Relaxed structures: Ti2AgIn

A uniaxial stress strained Ti2AgIn along [100]. Positive strain is tensile. The atoms and the rest of the lattice relaxed, so that the only stress is the imposed one.

Ti2AgIn (P4mm), -1% uniaxial strain along [100], relaxed in LDA (doubtful):
{"group": "Pmm2", "cell": {"a": 3.25, "b": 3.356, "c": 6.27}, "sites": [["Ag", "1a", 0, 0, 0.6332], ["In", "1d", 0.5, 0.5, 0.3728], ["Ti", "1a", 0, 0, 0.1096], ["Ti", "1d", 0.5, 0.5, 0.8845]]}

Ti2AgIn (P4mm), +1% uniaxial strain along [100], relaxed in LDA:
{"group": "Pmm2", "cell": {"a": 3.198, "b": 3.316, "c": 6.401}, "sites": [["Ag", "1a", 0, 0, 0.3656], ["In", "1d", 0.5, 0.5, 0.6268], ["Ti", "1a", 0, 0, 0.8916], ["Ti", "1d", 0.5, 0.5, 0.1161]]}

Ti2AgIn (P4mm), +2% uniaxial strain along [100], relaxed in LDA:
{"group": "Pmm2", "cell": {"a": 3.17, "b": 3.349, "c": 6.39}, "sites": [["Ag", "1a", 0, 0, 0.3658], ["In", "1d", 0.5, 0.5, 0.6268], ["Ti", "1a", 0, 0, 0.8916], ["Ti", "1d", 0.5, 0.5, 0.1158]]}

Ti2AgIn (P4mm), +2% uniaxial strain along [100], other dimensions held, relaxed in LDA (doubtful):
{"group": "Pmm2", "cell": {"a": 3.283, "b": 3.349, "c": 6.321}, "sites": [["Ag", "1a", 0, 0, 0.3662], ["In", "1d", 0.5, 0.5, 0.6275], ["Ti", "1a", 0, 0, 0.891], ["Ti", "1d", 0.5, 0.5, 0.1154]]}
